Monoclinic BaSrSn2O4 from first principles

BaSrSn2O4 was derived from BaSnO2 (P21/c; itself made from BaSnS2 by substitution) by replacing 50% of the Ba by Sr in an ordered pattern.

We optimised the atoms and lattice with plane-wave PBEsol in VASP, keeping the symmetry. We then ran the hybrid HSE06@PBE (GPAW) on the result. For comparison we relaxed it with the machine-learned potential SevenNet-l3i5+D3(BJ).

Computing times, on virtual CPUs of a shared server
Method | k-points | One run
PBEsol (VASP) | 5×2×5 | not given
r2SCAN (GPAW) | 5×2×5 | 35 min on 8 CPUs
HSE06@PBE (GPAW) | 3×1×3 | 2.5 min on 6 CPUs
SevenNet-l3i5+D3(BJ) | n/a | under 1 s on 1 CPU
One run is the wall time to compute the 16-atom cell from scratch, at fixed geometry with those k-points, plus any analysis of its bands, orbitals and charges, which differs between methods.

The HSE06@PBE k-mesh misses a band edge, which was reached by a step of 0.46 eV along the PBEsol bands.

data_BaSrSn2O4
_symmetry_space_group_name_H-M 'P21'
_symmetry_Int_Tables_number 4
_cell_length_a 5.163
_cell_length_b 10.694
_cell_length_c 5.329
_cell_angle_alpha 90
_cell_angle_beta 92.71
_cell_angle_gamma 90
loop_
_atom_site_label
_atom_site_fract_x
_atom_site_fract_y
_atom_site_fract_z
O1 0.5753 0.69 0.1311
O2 0.4633 0.3124 0.3715
O3 0.884 0.3656 0.0071
O4 0.1202 0.624 0.4719
Sn1 0.4789 0.1269 0.4984
Sn2 0.4836 0.3746 0.001
Sr1 0.03 0.63 0.0045
Ba1 0.015 0.8764 0.4899

Property | Method and value
Band gap (eV) | PBEsol gives 1.60, HSE06@PBE gives 2.43
Formation energy (eV/atom) | PBEsol gives −2.084, SevenNet-l3i5+D3(BJ) gives −2.093
Volume per atom (Å³) | PBEsol gives 18.37, SevenNet-l3i5+D3(BJ) gives 18.66
Bulk modulus (GPa) | SevenNet-l3i5+D3(BJ) gives 44

In PBEsol the gap is indirect; the valence edge is mainly O p, Sn s and Sn p.

At 0 K, SevenNet-l3i5+D3(BJ) finds no imaginary vibration in a supercell of 64 atoms. Its PBEsol energy of mixing from BaSnO2 and SrSnO2 in the P21/c structure is +15 meV/atom.